Crystal record: FeCo2Pd (Pmmm)

FeCo2Pd was derived from FeCo2Pt (Pmmm; itself made from MnFe by substitution) by replacing Pt by Pd.

Method
The geometry is from PBEsol (our DFT code, 420 eV cutoff) under symmetry constraints. Single-point runs followed with r2SCAN (VASP). Values from the machine-learned potential PET-OMat-S follow a separate relaxation.

Computing times, on virtual CPUs of a shared Intel Xeon (Granite Rapids) server
Method | k-points | One run
PBEsol (our DFT code) | 15×11×8 | 3.2 min on 2 CPUs
r2SCAN (VASP) | 15×11×8 | not given
PET-OMat-S | n/a | under 1 s on 1 CPU
One run is the wall time to compute the 4-atom cell from scratch, at fixed geometry with those k-points, plus any analysis of its bands, orbitals and charges, which differs between methods.

The density of states is a broadened average over interpolated bands, and can be 20% or more from the value at the Fermi level itself. The Fermi velocity is from interpolated bands, which at times puts it 10 to 20% too low. Bulk FeCo2Pd was computed with parallel spins. At its relaxed geometry under PBEsol, the lower of two antiparallel starts ends about 30 meV per magnetic atom higher, and no other order was tried.

Properties
Property | PBEsol | PET-OMat-S | r2SCAN
Formation energy (eV/atom) | 0.070 | 0.053 | n/a
Spin moment per atom (μB) | 1.58 | n/a | 1.72
Volume per atom (Å³) | 11.83 | 12.33 | n/a
Bulk modulus (GPa) | n/a | 147 | n/a
Density of states at E_F (states/eV per atom) | 0.96 | n/a | 0.85
Mean Fermi velocity (10⁵ m/s) | 2.9 | n/a | 3.2

It has no band gap in PBEsol, and the states at the Fermi level are mainly Co d.

Stability
At 0 K, PET-OMat-S finds it unstable, with imaginary vibration in a supercell of 64 atoms (down to 48i cm⁻¹). In PBEsol it is unstable against its elements.

Structure
data_FeCo2Pd
_symmetry_space_group_name_H-M 'Pmmm'
_symmetry_Int_Tables_number 47
_cell_length_a 2.603
_cell_length_b 3.476
_cell_length_c 5.23
_cell_angle_alpha 90
_cell_angle_beta 90
_cell_angle_gamma 90
loop_
_atom_site_label
_atom_site_fract_x
_atom_site_fract_y
_atom_site_fract_z
Fe1 0 0 0.5
Co1 0.5 0.5 0.2732
Pd1 0 0 0